In4GaN2As3 (Cm)

This crystal was derived from In4GaP2As3 (Cm; itself made from InAs by substitution) by replacing P by N.

Method
We optimised the atoms and lattice with plane-wave r2SCAN in VASP, keeping the symmetry. For comparison we relaxed it with PBEsol (VASP) and the machine-learned potential PET-OMAD-S.

Computing times, on virtual CPUs of a shared Intel Xeon server
Method | k-points | One run
r2SCAN (VASP) | 6×4×6 | 2.5 min on 12 CPUs
PBEsol (VASP) | 6×4×6 | 2.1 min on 4 CPUs
SCAN+rVV10 (VASP) | 6×4×6 | 4.9 min on 4 CPUs
HSE06 (VASP) | 4×3×4 | 24 min on 16 CPUs
PET-OMAD-S | n/a | under 1 s on 1 CPU
One run is the wall time to compute the 10-atom cell from scratch, at fixed geometry with those k-points, plus any analysis of its bands, orbitals and charges, which differs between methods. Semilocal runs correct the energies, forces and stresses of HSE06 (VASP) for a coarse k-mesh, and a single run's time leaves them out.

Structure
The crystal is monoclinic (Cm). Its primitive cell in fractional coordinates:
a, b, c = 3.892, 5.333, 10.787 Å; α, β, γ = 75.09°, 100.39°, 90°
N 0.8119 0.1665 0.6237
N 0.384 0.6406 0.768
Ga 0.3162 0.9731 0.6325
As 0.9862 0.0359 0.9725
As 0.5996 0.417 0.1993
As 0.2201 0.793 0.4402
In 0.4792 0.7296 0.9584
In 0.1031 0.0994 0.2063
In 0.7197 0.4721 0.4394
In 0.8799 0.4228 0.7598

Ga has 1 As at 2.47 and 3 N at 1.97 to 2.19 Å.

Properties
Property | Method and value
Formation energy (eV/atom) | r2SCAN gives −0.128, PBEsol gives −0.005, PET-OMAD-S gives −0.004
Volume per atom (Å³) | r2SCAN gives 21.25, PBEsol gives 20.97, PET-OMAD-S gives 20.95
Bulk modulus (GPa) | PET-OMAD-S gives 69

It has no band gap in r2SCAN. It has none in HSE06 either.

Stability
At 0 K, PET-OMAD-S finds no imaginary vibration in a supercell of 80 atoms.